Hexagonal WTiS4 from first principles

WTiS4 was derived from WMoS4 (P3m1) by replacing Mo by Ti.

Structure relaxed by rev-vdW-DF2 in the program VASP. Also run on that structure: the hybrid HSE06+D3(BJ) (VASP). Relaxed separately: LDA (GPAW).

Computing times, on virtual CPUs of a shared AMD EPYC server
Method | k-points | One run
rev-vdW-DF2 (VASP) | 15×15×3 | not given
LDA (GPAW) | 15×15×3 | 3.4 min on 2 CPUs
r2SCAN+D3(BJ) (VASP) | 15×15×3 | not given
TASK (VASP) | 15×15×3 | not given
HSE06+D3(BJ) (VASP) | 16×16×4 | not given
HSE12s (VASP) | 8×8×2 | not given
RPA@r2SCAN (VASP) | n/a | not given
PBEsol+DMFT (w2dynamics) | 18×18×4 | not given
One run is the wall time to compute the 6-atom cell from scratch, at fixed geometry with those k-points, plus any analysis of its bands, orbitals and charges, which differs between methods. HSE06+D3(BJ) (VASP) takes its exact exchange from every second k-point along each axis. The RPA's time for a cell covers about twenty starts of its program, on the primitive cell and several k-meshes, which count as one run. DMFT's k-points and times are for primitive cells, which can have fewer atoms, and one run covers its bands and all the iterations of its loop.

The formation energy's elemental references include the S8 molecule. HSE06+D3(BJ) tends to make a metal's bands too wide and its moments too large, so a GGA is often nearer to measurement. The density of states is a broadened average over interpolated bands, and can be 20% or more from the value at the Fermi level itself.

Hexagonal, P-6m2 (No. 187), with a = 3.237 Å, c = 12.166 Å
S 2i (2/3, 1/3, 0.1256), 2g (0, 0, 0.3725)
Ti 1a (0, 0, 0)
W 1f (2/3, 1/3, 1/2)

At 0 K, rev-vdW-DF2 finds no imaginary vibration at the zone centre. The RPA's numerical error is about 5 meV per atom in a crystal with a clear gap and 15 in one without, or at times three times that, so it doesn't resolve smaller differences. In RPA@r2SCAN (VASP), at the rev-vdW-DF2 geometry and so with some strain energy, this crystal's formation energy from the elements is −1.144 eV/atom.

Formation energy (eV/atom): rev-vdW-DF2 gives −1.132, LDA gives −1.173
Volume per atom (Å³): rev-vdW-DF2 gives 18.40, LDA gives 17.32
Bulk modulus (GPa): rev-vdW-DF2 gives 53
Density of states at E_F (states/eV per atom): rev-vdW-DF2 gives 0.29, HSE06+D3(BJ) gives 0.14, LDA gives 0.26
Shear modulus (GPa): rev-vdW-DF2 gives 31
Highest phonon at Γ (cm⁻¹): rev-vdW-DF2 gives 409

It has no band gap in rev-vdW-DF2, and the states at the Fermi level are mainly Ti d. It has none in HSE06+D3(BJ) either. The tight-binding model GFN1-xTB disagrees on the density of states at E_F, giving 0.69 states/eV per atom. Dynamical mean-field theory (PBEsol+DMFT in w2dynamics; U = 3.7 eV and J = 0.57 eV on Ti d; a static U of 3 eV on S p) describes the paramagnet at 600 K. Such results depend on U and J, and some true Mott insulators stay metals. The paramagnet is a Fermi liquid. It has a mass enhancement of 1.1 and no large unscreened d moment.